Relaxed structures: ScBN2

In ScBN2 at 12 GPa, every Sc atom was replaced by In or Sb. Each began in the structure of ScBN2, and the atoms and the lattice relaxed at 12 GPa within its symmetry.

InBN2 (Cm), at 12 GPa, relaxed in rev-vdW-DF2 (VASP):
{"group": "Cm", "cell": {"a": 13.472, "b": 2.745, "c": 8.128, "beta": 126.84}, "sites": [["B", "2a", 0.1587, 0.5, 0.2133], ["B", "2a", 0.2792, 0, 0.5461], ["B", "2a", 0.322, 0, 0.2116], ["In", "2a", 0.0595, 0, 0.4397], ["In", "2a", 0.0749, 0.5, 0.842], ["In", "2a", 0.3827, 0.5, 0.9431], ["N", "2a", 0.0882, 0, 0.1071], ["N", "2a", 0.1664, 0, 0.7631], ["N", "2a", 0.2133, 0.5, 0.4443], ["N", "2a", 0.2735, 0.5, 0.2116], ["N", "2a", 0.3888, 0, 0.742], ["N", "2a", 0.426, 0, 0.2029]]}

SbBN2 (Cm), at 12 GPa, relaxed in rev-vdW-DF2 (VASP):
{"group": "Cm", "cell": {"a": 13.116, "b": 2.833, "c": 8.656, "beta": 129.42}, "sites": [["B", "2a", 0.1394, 0.5, 0.1993], ["B", "2a", 0.2853, 0, 0.1382], ["B", "2a", 0.2991, 0, 0.5193], ["N", "2a", 0.0563, 0, 0.1507], ["N", "2a", 0.2019, 0.5, 0.0973], ["N", "2a", 0.2532, 0.5, 0.4257], ["N", "2a", 0.2977, 0, 0.9749], ["N", "2a", 0.399, 0, 0.7401], ["N", "2a", 0.4152, 0, 0.3423], ["Sb", "2a", 0.0531, 0, 0.4198], ["Sb", "2a", 0.0751, 0.5, 0.7787], ["Sb", "2a", 0.3579, 0.5, 0.8804]]}
